Relaxed structures: Ti3VSe3Te5

In Ti3VSe3Te5, every V atom was replaced by Nb, Sn or W. Each began in the structure of Ti3VSe3Te5, and the atoms and the lattice relaxed within its symmetry.

Ti3NbSe3Te5 (P3m1), relaxed in rev-vdW-DF2 (VASP):
{"group": "P3m1", "cell": {"a": 3.632, "c": 26.487}, "sites": [["Nb", "1b", "1/3", "2/3", 0.1101], ["Se", "1b", "1/3", "2/3", 0.9396], ["Se", "1c", "2/3", "1/3", 0.0513], ["Se", "1c", "2/3", "1/3", 0.6929], ["Te", "1b", "1/3", "2/3", 0.306], ["Te", "1b", "1/3", "2/3", 0.4423], ["Te", "1b", "1/3", "2/3", 0.8133], ["Te", "1c", "2/3", "1/3", 0.1816], ["Te", "1c", "2/3", "1/3", 0.5665], ["Ti", "1b", "1/3", "2/3", 0.6376], ["Ti", "1c", "2/3", "1/3", 0.3742], ["Ti", "1c", "2/3", "1/3", 0.8846]]}

Ti3SnSe3Te5 (P3m1), unstable to distortion according to a learned potential, relaxed in rev-vdW-DF2 (VASP):
{"group": "P3m1", "cell": {"a": 3.659, "c": 27.388}, "sites": [["Se", "1b", "1/3", "2/3", 0.9301], ["Se", "1c", "2/3", "1/3", 0.0409], ["Se", "1c", "2/3", "1/3", 0.6907], ["Sn", "1b", "1/3", "2/3", 0.1028], ["Te", "1b", "1/3", "2/3", 0.3165], ["Te", "1b", "1/3", "2/3", 0.448], ["Te", "1b", "1/3", "2/3", 0.8082], ["Te", "1c", "2/3", "1/3", 0.1964], ["Te", "1c", "2/3", "1/3", 0.5689], ["Ti", "1b", "1/3", "2/3", 0.6377], ["Ti", "1c", "2/3", "1/3", 0.3826], ["Ti", "1c", "2/3", "1/3", 0.8771]]}

Ti3WSe3Te5 (P3m1), relaxed in rev-vdW-DF2 (VASP):
{"group": "P3m1", "cell": {"a": 3.568, "c": 27.089}, "sites": [["Se", "1b", "1/3", "2/3", 0.9397], ["Se", "1c", "2/3", "1/3", 0.0538], ["Se", "1c", "2/3", "1/3", 0.6928], ["Te", "1b", "1/3", "2/3", 0.3049], ["Te", "1b", "1/3", "2/3", 0.4408], ["Te", "1b", "1/3", "2/3", 0.8141], ["Te", "1c", "2/3", "1/3", 0.1793], ["Te", "1c", "2/3", "1/3", 0.5672], ["Ti", "1b", "1/3", "2/3", 0.6378], ["Ti", "1c", "2/3", "1/3", 0.3731], ["Ti", "1c", "2/3", "1/3", 0.8847], ["W", "1b", "1/3", "2/3", 0.1119]]}

Ti3SnSe3Te5 (P3m1), held on the lattice of Ti3VSe3Te5, relaxed in r2SCAN+rVV10 (VASP):
{"group": "P3m1", "cell": {"a": 3.626, "c": 26.979}, "sites": [["Se", "1b", "1/3", "2/3", 0.934], ["Se", "1c", "2/3", "1/3", 0.0439], ["Se", "1c", "2/3", "1/3", 0.6922], ["Sn", "1b", "1/3", "2/3", 0.1063], ["Te", "1b", "1/3", "2/3", 0.3123], ["Te", "1b", "1/3", "2/3", 0.4452], ["Te", "1b", "1/3", "2/3", 0.8107], ["Te", "1c", "2/3", "1/3", 0.1895], ["Te", "1c", "2/3", "1/3", 0.5688], ["Ti", "1b", "1/3", "2/3", 0.6381], ["Ti", "1c", "2/3", "1/3", 0.3789], ["Ti", "1c", "2/3", "1/3", 0.88]]}

Ti3SnSe3Te5 (P3m1), held on the lattice of Ti3VSe3Te5, relaxed in rev-vdW-DF2 (VASP):
{"group": "P3m1", "cell": {"a": 3.599, "c": 26.523}, "sites": [["Se", "1b", "1/3", "2/3", 0.9323], ["Se", "1c", "2/3", "1/3", 0.038], ["Se", "1c", "2/3", "1/3", 0.6935], ["Sn", "1b", "1/3", "2/3", 0.1025], ["Te", "1b", "1/3", "2/3", 0.314], ["Te", "1b", "1/3", "2/3", 0.4502], ["Te", "1b", "1/3", "2/3", 0.8063], ["Te", "1c", "2/3", "1/3", 0.1978], ["Te", "1c", "2/3", "1/3", 0.5675], ["Ti", "1b", "1/3", "2/3", 0.6382], ["Ti", "1c", "2/3", "1/3", 0.3824], ["Ti", "1c", "2/3", "1/3", 0.8772]]}
